Relaxed structures: Sr4PbS5

Films of Sr4PbS5 with (100) faces were cut to different thicknesses. Each has the bulk's composition, and bare surfaces. Indices refer to the conventional cell of the ordered crystal (I4/mmm). On the cubic axes of the simpler crystal in which Sr and Pb aren't told apart, (100) is of the type {110}. The in-plane lattice was held at the bulk's, and all atoms relaxed.

Sr4PbS5 (I4/mmm), relaxed in GAM (VASP):
{"group": "I4/mmm", "cell": {"a": 4.313, "c": 30.517}, "sites": [["Pb", "2a", 0, 0, 0], ["S", "2b", 0, 0, 0.5], ["S", "4e", 0, 0, 0.1007], ["S", "4e", 0, 0, 0.3001], ["Sr", "4e", 0, 0, 0.2004], ["Sr", "4e", 0, 0, 0.4005]]}

Sr4PbS5 (I4/mmm), relaxed in r2SCAN+rVV10 (our DFT code):
{"group": "I4/mmm", "cell": {"a": 4.243, "c": 30.033}, "sites": [["Pb", "2a", 0, 0, 0], ["S", "2b", 0, 0, 0.5], ["S", "4e", 0, 0, 0.1], ["S", "4e", 0, 0, 0.3002], ["Sr", "4e", 0, 0, 0.2001], ["Sr", "4e", 0, 0, 0.401]]}

The (100) surface of Sr4PbS5 (I4/mmm), 4.2 Å film, relaxed in HSE06 (our DFT code):
20
Lattice="30.1366 0 0 0 4.2571 0 0 0 15.1056" pbc="T T F"
S 12.003 2.129 6.503
Pb 15.068 2.129 6.542
S 18.134 2.129 6.503
S 6.021 2.129 6.569
S 24.116 2.129 6.569
Sr 9.013 2.129 6.712
Sr 21.124 2.129 6.712
S 0 2.129 6.792
Sr 3.037 2.129 6.844
Sr 27.099 2.129 6.844
Sr 12.031 0 8.262
S 15.068 0 8.313
Sr 18.106 0 8.262
Sr 6.055 0 8.393
Sr 24.081 0 8.393
S 9.047 0 8.536
S 21.089 0 8.536
Pb 0 0 8.564
S 3.065 0 8.602
S 27.071 0 8.602

The (100) surface of Sr4PbS5 (I4/mmm), 4.2 Å film, relaxed in PBEsol (our DFT code):
20
Lattice="29.8102 0 0 0 4.211 0 0 0 15.1056" pbc="T T F"
S 11.877 2.105 6.5
S 17.934 2.105 6.5
S 5.952 2.105 6.587
Pb 14.905 2.105 6.564
S 23.858 2.105 6.587
Sr 8.915 2.105 6.697
Sr 20.896 2.105 6.697
S 0 2.105 6.757
Sr 2.996 2.105 6.84
Sr 26.814 2.105 6.84
Sr 11.909 0 8.265
S 14.905 0 8.348
Sr 17.902 0 8.265
Sr 5.991 0 8.409
Sr 23.82 0 8.409
Pb 0 0 8.541
S 8.953 0 8.518
S 20.857 0 8.518
S 3.029 0 8.605
S 26.782 0 8.605

The (100) surface of Sr4PbS5 (I4/mmm), 4.2 Å film, relaxed in r2SCAN (our DFT code):
20
Lattice="30.1751 0 0 0 4.2629 0 0 0 15.1056" pbc="T T F"
S 12.017 2.131 6.502
Pb 15.088 2.131 6.542
S 18.158 2.131 6.502
S 6.028 2.131 6.57
S 24.147 2.131 6.57
Sr 9.024 2.131 6.702
Sr 21.151 2.131 6.702
S 0 2.131 6.781
Sr 3.04 2.131 6.834
Sr 27.135 2.131 6.834
Sr 12.048 0 8.271
S 15.088 0 8.324
Sr 18.128 0 8.271
Sr 6.063 0 8.404
Sr 24.112 0 8.404
S 9.059 0 8.536
S 21.116 0 8.536
Pb 0 0 8.563
S 3.071 0 8.603
S 27.104 0 8.603

The (100) surface of Sr4PbS5 (I4/mmm), 4.2 Å film, relaxed in GAM (VASP):
20
Lattice="30.5193 0 0 0 4.3127 0 0 0 15.1056" pbc="T T F"
S 12.13 2.156 6.509
Pb 15.26 2.156 6.523
S 18.389 2.156 6.509
S 6.1 2.156 6.585
S 24.419 2.156 6.585
Sr 9.119 2.156 6.715
Sr 21.4 2.156 6.715
S 0 2.156 6.789
Sr 3.08 2.156 6.849
Sr 27.439 2.156 6.849
Sr 12.179 0 8.257
S 15.26 0 8.316
Sr 18.34 0 8.257
Sr 6.14 0 8.39
Sr 24.379 0 8.39
S 9.16 0 8.521
S 21.359 0 8.521
Pb 0 0 8.582
S 3.13 0 8.597
S 27.39 0 8.597

The (100) surface of Sr4PbS5 (I4/mmm), 4.2 Å film, relaxed in r2SCAN+rVV10 (our DFT code):
20
Lattice="30.0329 0 0 0 4.2428 0 0 0 15.1056" pbc="T T F"
S 11.963 2.121 6.499
Pb 15.016 2.121 6.535
S 18.07 2.121 6.499
S 5.999 2.121 6.568
S 24.034 2.121 6.568
Sr 8.983 2.121 6.694
Sr 21.05 2.121 6.694
S 0 2.121 6.781
Sr 3.023 2.121 6.828
Sr 27.009 2.121 6.828
Sr 11.993 0 8.278
S 15.016 0 8.324
Sr 18.04 0 8.278
Sr 6.034 0 8.412
Sr 23.999 0 8.412
S 9.017 0 8.537
S 21.015 0 8.537
Pb 0 0 8.57
S 3.053 0 8.607
S 26.98 0 8.607

The (100) surface of Sr4PbS5 (I4/mmm), 6.3 Å film, relaxed in HSE06 (our DFT code):
30
Lattice="30.1366 0 0 0 4.2571 0 0 0 17.2112" pbc="T T F"
S 0 2.129 6.479
S 6.023 2.129 6.512
S 12.059 2.129 6.545
S 18.078 2.129 6.545
S 24.114 2.129 6.512
Sr 3.001 2.129 6.614
Sr 9.03 2.129 6.611
Pb 15.068 2.129 6.621
Sr 21.106 2.129 6.611
Sr 27.136 2.129 6.614
Pb 0 0 8.606
S 3.008 0 8.606
Sr 6.027 0 8.606
S 9.041 0 8.606
Sr 12.08 0 8.606
S 15.068 0 8.606
Sr 18.057 0 8.606
S 21.095 0 8.606
Sr 24.109 0 8.606
S 27.129 0 8.606
Sr 3.001 2.129 10.597
Sr 9.03 2.129 10.6
Pb 15.068 2.129 10.591
Sr 21.106 2.129 10.6
Sr 27.136 2.129 10.597
S 0 2.129 10.732
S 6.023 2.129 10.699
S 12.059 2.129 10.667
S 18.078 2.129 10.667
S 24.114 2.129 10.699

The (100) surface of Sr4PbS5 (I4/mmm), 6.3 Å film, relaxed in PBEsol (our DFT code):
30
Lattice="29.8102 0 0 0 4.211 0 0 0 17.2112" pbc="T T F"
S 0 2.105 6.488
S 5.957 2.105 6.533
S 23.853 2.105 6.533
Sr 2.967 2.105 6.628
Sr 8.931 2.105 6.624
S 11.919 2.105 6.556
Pb 14.905 2.105 6.639
S 17.891 2.105 6.556
Sr 20.879 2.105 6.624
Sr 26.843 2.105 6.628
Pb 0 0 8.606
S 2.976 0 8.606
Sr 5.964 0 8.606
S 8.949 0 8.606
Sr 11.96 0 8.606
S 14.905 0 8.606
Sr 17.85 0 8.606
S 20.862 0 8.606
Sr 23.846 0 8.606
S 26.834 0 8.606
Sr 2.967 2.105 10.584
Sr 8.931 2.105 10.587
Pb 14.905 2.105 10.572
Sr 20.879 2.105 10.587
Sr 26.843 2.105 10.584
S 0 2.105 10.723
S 5.957 2.105 10.679
S 11.919 2.105 10.655
S 17.891 2.105 10.655
S 23.853 2.105 10.679

The (100) surface of Sr4PbS5 (I4/mmm), 6.3 Å film, relaxed in r2SCAN (our DFT code):
30
Lattice="30.1751 0 0 0 4.2629 0 0 0 17.2112" pbc="T T F"
S 0 2.131 6.472
S 6.031 2.131 6.511
S 12.069 2.131 6.541
S 18.106 2.131 6.541
S 24.144 2.131 6.511
Sr 3.005 2.131 6.607
Sr 9.042 2.131 6.603
Pb 15.088 2.131 6.616
Sr 21.133 2.131 6.603
Sr 27.17 2.131 6.607
Pb 0 0 8.606
S 3.014 0 8.606
Sr 6.036 0 8.606
S 9.055 0 8.606
Sr 12.099 0 8.606
S 15.088 0 8.606
Sr 18.076 0 8.606
S 21.12 0 8.606
Sr 24.139 0 8.606
S 27.161 0 8.606
Sr 3.005 2.131 10.605
Sr 9.042 2.131 10.608
Pb 15.088 2.131 10.595
Sr 21.133 2.131 10.608
Sr 27.17 2.131 10.605
S 0 2.131 10.739
S 6.031 2.131 10.701
S 12.069 2.131 10.67
S 18.106 2.131 10.67
S 24.144 2.131 10.701

The (100) surface of Sr4PbS5 (I4/mmm), 6.3 Å film, relaxed in GAM (VASP):
30
Lattice="30.5193 0 0 0 4.3127 0 0 0 17.2112" pbc="T T F"
S 0 2.156 6.44
S 6.093 2.156 6.509
S 12.179 2.156 6.531
S 18.34 2.156 6.531
S 24.426 2.156 6.509
Sr 3.044 2.156 6.596
Sr 9.131 2.156 6.597
Pb 15.26 2.156 6.556
Sr 21.388 2.156 6.597
Sr 27.475 2.156 6.596
Pb 0 0 8.606
S 3.06 0 8.606
Sr 6.102 0 8.606
S 9.146 0 8.606
Sr 12.23 0 8.606
S 15.26 0 8.606
Sr 18.29 0 8.606
S 21.373 0 8.606
Sr 24.417 0 8.606
S 27.459 0 8.606
Sr 3.044 2.156 10.615
Sr 9.131 2.156 10.614
Sr 21.388 2.156 10.614
Sr 27.475 2.156 10.615
S 6.093 2.156 10.703
S 12.179 2.156 10.68
Pb 15.26 2.156 10.655
S 18.34 2.156 10.68
S 24.426 2.156 10.703
S 0 2.156 10.771

The (100) surface of Sr4PbS5 (I4/mmm), 6.3 Å film, relaxed in r2SCAN+rVV10 (our DFT code):
30
Lattice="30.0329 0 0 0 4.2428 0 0 0 17.2112" pbc="T T F"
S 0 2.121 6.474
S 6.003 2.121 6.512
S 12.014 2.121 6.543
S 18.019 2.121 6.543
S 24.029 2.121 6.512
Sr 2.991 2.121 6.605
Sr 9.001 2.121 6.601
Pb 15.016 2.121 6.617
Sr 21.031 2.121 6.601
Sr 27.042 2.121 6.605
Pb 0 0 8.606
S 3 0 8.606
Sr 6.009 0 8.606
S 9.014 0 8.606
Sr 12.042 0 8.606
S 15.016 0 8.606
Sr 17.99 0 8.606
S 21.019 0 8.606
Sr 24.024 0 8.606
S 27.033 0 8.606
Sr 2.991 2.121 10.606
Sr 9.001 2.121 10.61
Pb 15.016 2.121 10.594
Sr 21.031 2.121 10.61
Sr 27.042 2.121 10.606
S 0 2.121 10.737
S 6.003 2.121 10.699
S 12.014 2.121 10.668
S 18.019 2.121 10.668
S 24.029 2.121 10.699

The (100) surface of Sr4PbS5 (I4/mmm), 8.4 Å film, relaxed in HSE06 (our DFT code):
40
Lattice="30.1366 0 0 0 4.2571 0 0 0 19.3167" pbc="T T F"
S 6.012 2.129 6.52
S 11.953 2.129 6.496
Pb 15.068 2.129 6.451
S 18.184 2.129 6.496
S 24.125 2.129 6.52
S 0 2.129 6.585
Sr 9.039 2.129 6.635
Sr 21.097 2.129 6.635
Sr 3.1 2.129 6.692
Sr 27.037 2.129 6.692
S 15.068 0 8.222
Pb 0 0 8.411
Sr 12.098 0 8.384
Sr 18.038 0 8.384
Sr 6.044 0 8.505
Sr 24.093 0 8.505
S 2.994 0 8.557
S 9.038 0 8.563
S 21.099 0 8.563
S 27.142 0 8.557
S 6.03 2.129 10.754
Sr 9.025 2.129 10.812
S 12.074 2.129 10.76
S 18.063 2.129 10.76
Sr 21.112 2.129 10.812
S 24.106 2.129 10.754
Sr 2.97 2.129 10.933
Pb 15.068 2.129 10.906
Sr 27.167 2.129 10.933
S 0 2.129 11.094
Sr 11.968 0 12.625
Sr 18.168 0 12.625
Sr 6.029 0 12.682
S 15.068 0 12.732
Sr 24.107 0 12.682
S 3.115 0 12.821
S 9.056 0 12.797
S 21.08 0 12.797
S 27.021 0 12.821
Pb 0 0 12.865

The (100) surface of Sr4PbS5 (I4/mmm), 8.4 Å film, relaxed in PBEsol (our DFT code):
40
Lattice="29.8102 0 0 0 4.211 0 0 0 19.3167" pbc="T T F"
S 11.835 2.105 6.534
Pb 14.905 2.105 6.533
S 17.975 2.105 6.534
S 0 2.105 6.606
S 5.947 2.105 6.555
S 23.863 2.105 6.555
Sr 3.051 2.105 6.715
Sr 8.94 2.105 6.655
Sr 20.871 2.105 6.655
Sr 26.759 2.105 6.715
S 14.905 0 8.324
Sr 11.967 0 8.42
Sr 17.843 0 8.42
Pb 0 0 8.453
Sr 5.977 0 8.526
Sr 23.833 0 8.526
S 2.969 0 8.58
S 8.943 0 8.573
S 20.867 0 8.573
S 26.841 0 8.58
S 5.962 2.105 10.743
S 11.936 2.105 10.737
S 17.874 2.105 10.737
S 23.848 2.105 10.743
Sr 8.928 2.105 10.791
Sr 20.882 2.105 10.791
Sr 2.938 2.105 10.897
Pb 14.905 2.105 10.863
Sr 26.872 2.105 10.897
S 0 2.105 10.993
Sr 11.854 0 12.601
Sr 17.956 0 12.601
Sr 5.966 0 12.661
S 14.905 0 12.711
Sr 23.845 0 12.661
Pb 0 0 12.784
S 3.07 0 12.783
S 8.958 0 12.762
S 20.852 0 12.762
S 26.74 0 12.783

The (100) surface of Sr4PbS5 (I4/mmm), 8.4 Å film, relaxed in r2SCAN (our DFT code):
40
Lattice="30.1751 0 0 0 4.2629 0 0 0 19.3167" pbc="T T F"
S 6.018 2.131 6.519
S 11.97 2.131 6.497
Pb 15.088 2.131 6.462
S 18.205 2.131 6.497
S 24.157 2.131 6.519
S 0 2.131 6.581
Sr 9.049 2.131 6.625
Sr 21.126 2.131 6.625
Sr 3.098 2.131 6.685
Sr 27.077 2.131 6.685
S 15.088 0 8.245
Pb 0 0 8.422
Sr 12.113 0 8.394
Sr 18.062 0 8.394
Sr 6.05 0 8.51
Sr 24.125 0 8.51
S 3.002 0 8.563
S 9.05 0 8.563
S 21.125 0 8.563
S 27.173 0 8.563
S 6.038 2.131 10.753
Sr 9.037 2.131 10.807
S 12.086 2.131 10.753
S 18.089 2.131 10.753
Sr 21.138 2.131 10.807
S 24.137 2.131 10.753
Sr 2.975 2.131 10.923
Pb 15.088 2.131 10.895
Sr 27.2 2.131 10.923
S 0 2.131 11.071
Sr 11.99 0 12.632
Sr 18.185 0 12.632
Sr 6.038 0 12.692
S 15.088 0 12.736
Sr 24.137 0 12.692
S 3.118 0 12.82
S 9.069 0 12.798
S 21.106 0 12.798
S 27.057 0 12.82
Pb 0 0 12.855

The (100) surface of Sr4PbS5 (I4/mmm), 8.4 Å film, relaxed in GAM (VASP):
40
Lattice="30.5193 0 0 0 4.3127 0 0 0 19.3167" pbc="T T F"
S 12.058 2.156 6.449
Pb 15.26 2.156 6.354
S 18.462 2.156 6.449
S 0 2.156 6.512
S 6.081 2.156 6.509
S 24.438 2.156 6.509
Sr 9.13 2.156 6.611
Sr 21.39 2.156 6.611
Sr 3.152 2.156 6.668
Sr 27.367 2.156 6.668
S 15.26 0 8.142
Pb 0 0 8.347
Sr 12.242 0 8.323
Sr 18.277 0 8.323
S 3.047 0 8.538
Sr 6.119 0 8.485
S 9.142 0 8.537
S 21.378 0 8.537
Sr 24.4 0 8.485
S 27.472 0 8.538
S 6.118 2.156 10.779
Sr 9.14 2.156 10.832
S 12.212 2.156 10.779
S 18.307 2.156 10.779
Sr 21.379 2.156 10.832
S 24.401 2.156 10.779
Sr 3.018 2.156 10.993
Pb 15.26 2.156 10.97
Sr 27.501 2.156 10.993
S 0 2.156 11.174
Sr 12.108 0 12.649
Sr 18.412 0 12.649
Sr 6.13 0 12.706
Sr 24.389 0 12.706
S 9.179 0 12.808
S 15.26 0 12.805
S 21.341 0 12.808
S 3.202 0 12.868
S 27.317 0 12.868
Pb 0 0 12.963

The (100) surface of Sr4PbS5 (I4/mmm), 8.4 Å film, relaxed in r2SCAN+rVV10 (our DFT code):
40
Lattice="30.0329 0 0 0 4.2428 0 0 0 19.3167" pbc="T T F"
S 5.988 2.121 6.526
S 11.92 2.121 6.5
Pb 15.016 2.121 6.472
S 18.113 2.121 6.5
S 24.045 2.121 6.526
S 0 2.121 6.606
Sr 9.005 2.121 6.623
Sr 21.028 2.121 6.623
Sr 3.073 2.121 6.694
Sr 26.96 2.121 6.694
S 15.016 0 8.267
Sr 12.054 0 8.403
Sr 17.979 0 8.403
Pb 0 0 8.459
Sr 6.021 0 8.52
Sr 24.012 0 8.52
S 2.988 0 8.581
S 9.008 0 8.567
S 21.025 0 8.567
S 27.045 0 8.581
S 6.009 2.121 10.749
S 12.028 2.121 10.736
S 18.005 2.121 10.736
S 24.024 2.121 10.749
Sr 8.996 2.121 10.797
Sr 21.037 2.121 10.797
Sr 2.963 2.121 10.914
Pb 15.016 2.121 10.857
Sr 27.07 2.121 10.914
S 0 2.121 11.05
Sr 11.943 0 12.623
Sr 18.09 0 12.623
Sr 6.012 0 12.694
S 15.016 0 12.71
Sr 24.021 0 12.694
Pb 0 0 12.844
S 3.096 0 12.817
S 9.028 0 12.791
S 21.005 0 12.791
S 26.936 0 12.817
